Relaxed structures: Cd2PI

One point defect at a time was put into Cd2PI: P vacancy; Cd vacancy (4-fold site). The perfect cell has 36 atoms. Its lattice was held, and the atoms relaxed.

Cd2PI (P3m1), relaxed in PBE (GPAW):
{"group": "P3m1", "cell": {"a": 4.417, "c": 7.963}, "sites": [["Cd", "1b", "1/3", "2/3", 0.5914], ["Cd", "1c", "2/3", "1/3", 0.9215], ["I", "1b", "1/3", "2/3", 0.1258], ["P", "1c", "2/3", "1/3", 0.6114]]}

A neutral P vacancy in Cd2PI (P3m1), 36-atom cell, relaxed in PBE (GPAW):
{"group": "R3m", "cell": {"a": 13.25, "c": 23.89}, "sites": [["Cd", "3a", 0, 0, 0.4224], ["Cd", "3a", 0, 0, 0.7551], ["Cd", "3a", 0, 0, 0.9696], ["Cd", "9b", 0.078, 0.539, 0.6392], ["Cd", "9b", 0.1098, 0.2197, 0.6422], ["Cd", "9b", 0.1101, 0.2202, 0.3085], ["Cd", "18c", 0.0049, 0.3438, 0.7581], ["I", "9b", 0.109, 0.5545, 0.8246], ["I", "9b", 0.1109, 0.2218, 0.8231], ["I", "9b", 0.1109, 0.2219, 0.4894], ["P", "3a", 0, 0, 0.3184], ["P", "3a", 0, 0, 0.6513], ["P", "18c", 0.0065, 0.3376, 0.3208]]}

A neutral Cd vacancy (4-fold site) in Cd2PI (P3m1), 36-atom cell, spin-polarized, relaxed in PBE (GPAW):
{"group": "R3m", "cell": {"a": 13.25, "c": 23.89}, "sites": [["Cd", "3a", 0, 0, 0.4195], ["Cd", "3a", 0, 0, 0.7532], ["Cd", "9b", 0.1103, 0.5552, 0.9737], ["Cd", "9b", 0.1105, 0.5553, 0.3088], ["Cd", "9b", 0.111, 0.5555, 0.6368], ["Cd", "18c", 0.0053, 0.3458, 0.7541], ["I", "9b", 0.1077, 0.5538, 0.8222], ["I", "9b", 0.1105, 0.5552, 0.4852], ["I", "9b", 0.1111, 0.2221, 0.4854], ["P", "3a", 0, 0, 0.3155], ["P", "3a", 0, 0, 0.6493], ["P", "3a", 0, 0, 0.9639], ["P", "18c", 0.0004, 0.333, 0.9836]]}
